Computed properties of CoPdZn2 (P4/mmm)

The starting structure is a calculated one from the Alexandria database (agm001138958).

Structure relaxed by r2SCAN in the program VASP. Also run on that structure: TM (VASP). Relaxed separately: PBEsol (Quantum ESPRESSO) and the machine-learned potential PET-OMat-S.

Computing times, on virtual CPUs of a shared Intel Xeon server
Method | k-points | One run
r2SCAN (VASP) | 14×14×7 | not given
r2SCAN (GPAW) | 14×14×7 | 19 min on 8 CPUs
PBEsol (Quantum ESPRESSO) | 14×14×7 | not given
TM (VASP) | 14×14×7 | not given
PET-OMat-S | n/a | under 1 s on 1 CPU
PBEsol+DMFT (w2dynamics) | 12×12×6 | not given
One run is the wall time to compute the 4-atom cell from scratch, at fixed geometry with those k-points, plus any analysis of its bands, orbitals and charges, which differs between methods. DMFT's k-points and times are for primitive cells, which can have fewer atoms, and one run covers its bands and all the iterations of its loop.

The properties listed below are for a state with no moment on Co. The Fermi velocity is from interpolated bands, which at times puts it 10 to 20% too low. TM is Tao and Mo's meta-GGA, which comes from an expansion of the density matrix. The density of states is a broadened average over interpolated bands, and can be 20% or more from the value at the Fermi level itself.

{"space_group": "P4/mmm (No. 123)", "abc_angstrom": [2.928, 2.928, 5.907], "angles": [90, 90, 90], "sites": [["Co", "1a", 0, 0, 0], ["Zn", "2h", 0.5, 0.5, 0.2279], ["Pd", "1b", 0, 0, 0.5]]}

Property | r2SCAN | PBEsol | PET-OMat-S | TM
Formation energy (eV/atom) | −0.224 | −0.270 | −0.264 | n/a
Volume per atom (Å³) | 12.66 | 12.42 | 13.14 | n/a
Bulk modulus (GPa) | n/a | n/a | 146 | n/a
Density of states at E_F (states/eV per atom) | 0.47 | 0.60 | n/a | 0.54
Mean Fermi velocity (10⁵ m/s) | 3.9 | 3.1 | n/a | 3.4

It has no band gap in r2SCAN, and the states at the Fermi level are mainly Co d. Dynamical mean-field theory (PBEsol+DMFT in w2dynamics; U = 7.3 eV and J = 0.88 eV on Co d) describes the paramagnet at 600 K. Such results depend on U and J. The paramagnet is a Fermi liquid. It has a mass enhancement of 1.6 and no large unscreened d moment.

At 0 K, PET-OMat-S finds no imaginary vibration in a supercell of 16 atoms.